Relaxed structures: SrRuO3

In SrRuO3, one Sr atom in 8 was replaced by V, In or Er. All runs used one cell of 40 atoms, in which the atoms and the lattice relaxed.

SrRuO3 (I4/mcm), spin-polarized, relaxed in r2SCAN+rVV10:
{"group": "I4/mcm", "cell": {"a": 5.496, "c": 7.96}, "sites": [["O", "4a", 0, 0, 0.25], ["O", "8h", 0.2047, 0.2953, 0.5], ["Ru", "4c", 0, 0, 0], ["Sr", "4b", 0, 0.5, 0.25]]}

In substituting for Sr in SrRuO3 (I4/mcm), 1 in 8, spin-polarized, relaxed in r2SCAN:
{"group": "I-4m2", "cell": {"a": 7.787, "c": 15.859}, "sites": [["In", "2c", 0, 0.5, 0.25], ["O", "8g", 0.2366, 0.2366, 0.5], ["O", "8h", 0.2352, 0.2648, 0.75], ["O", "8i", 0, 0.1977, 0.6268], ["O", "8i", 0, 0.2028, 0.1231], ["O", "8i", 0, 0.3026, 0.8858], ["O", "8i", 0, 0.3107, 0.3525], ["Ru", "16j", 0.2473, 0.2521, 0.8737], ["Sr", "2a", 0, 0, 0], ["Sr", "2b", 0, 0, 0.5], ["Sr", "2d", 0, 0.5, 0.75], ["Sr", "4e", 0, 0, 0.2495], ["Sr", "4f", 0, 0.5, 0.0092]]}

In substituting for Sr in SrRuO3 (I4/mcm), 1 in 8, spin-polarized, relaxed in PBEsol (doubtful):
{"group": "I-4m2", "cell": {"a": 7.835, "c": 15.343}, "sites": [["In", "2c", 0, 0.5, 0.25], ["O", "8g", 0.2402, 0.2402, 0.5], ["O", "8h", 0.2324, 0.2676, 0.75], ["O", "8i", 0, 0.1918, 0.6252], ["O", "8i", 0, 0.2033, 0.1245], ["O", "8i", 0, 0.3071, 0.3515], ["O", "8i", 0, 0.3104, 0.887], ["Ru", "16j", 0.2446, 0.2543, 0.8738], ["Sr", "2a", 0, 0, 0], ["Sr", "2b", 0, 0, 0.5], ["Sr", "2d", 0, 0.5, 0.75], ["Sr", "4e", 0, 0, 0.25], ["Sr", "4f", 0, 0.5, 0.0135]]}

In substituting for Sr in SrRuO3 (I4/mcm), 1 in 8, spin-polarized, relaxed in r2SCAN+rVV10:
{"group": "I-4m2", "cell": {"a": 7.758, "c": 15.836}, "sites": [["In", "2c", 0, 0.5, 0.25], ["O", "8g", 0.2366, 0.2366, 0.5], ["O", "8h", 0.236, 0.264, 0.75], ["O", "8i", 0, 0.197, 0.627], ["O", "8i", 0, 0.2025, 0.1229], ["O", "8i", 0, 0.3033, 0.8856], ["O", "8i", 0, 0.3111, 0.3528], ["Ru", "16j", 0.2475, 0.2522, 0.8738], ["Sr", "2a", 0, 0, 0], ["Sr", "2b", 0, 0, 0.5], ["Sr", "2d", 0, 0.5, 0.75], ["Sr", "4e", 0, 0, 0.2491], ["Sr", "4f", 0, 0.5, 0.0092]]}
